Computed properties of Fe3Co2O5 (R-3m)

The starting structure is that of FeO (Fm-3m), with 2/5 of the Fe replaced by Co in one ordered arrangement.

We optimised the atoms and lattice with plane-wave PBEsol in Quantum ESPRESSO, keeping the symmetry. For comparison we relaxed it with the machine-learned potential PET-OMat-S.

Computing times, on virtual CPUs of a shared server
Method | k-points | One run
PBEsol (Quantum ESPRESSO) | 11×11×11 | 5.4 min on 16 CPUs
PET-OMat-S | n/a | under 1 s on 1 CPU
One run is the wall time to compute the 10-atom cell from scratch, at fixed geometry with those k-points, plus any analysis of its bands, orbitals and charges, which differs between methods.

The density of states is a broadened average over interpolated bands, and can be 20% or more from the value at the Fermi level itself. PBEsol often misses the gap of magnetic compounds like this one. The spins were started parallel, and another order may lie lower. The k-mesh alone can make changes of about 3% in the density of states, so its trend here is hardly resolved.

Method | Formation energy (eV/atom) | Spin moment per atom (μB) | Volume per atom (Å³) | Density of states at E_F (states/eV per atom)
PBEsol | −0.769 | 1.80 | 9.39 | 0.86
PET-OMat-S | n/a | n/a | 10.31 | n/a

It has no band gap in PBEsol, and the states at the Fermi level are mainly Co d and Fe d.

At 0 K, PET-OMat-S finds it unstable, with imaginary vibration at the zone centre (down to 112i cm⁻¹).

The crystal is trigonal, R-3m (No. 166, hexagonal axes), with a = 3.062 Å, c = 34.705 Å. Its sites are O 3a (0, 0, 0), 6c (0, 0, 0.4007), 6c (0, 0, 0.2000); Fe 6c (0, 0, 0.2987), 3b (0, 0, 1/2); Co 6c (0, 0, 0.1009).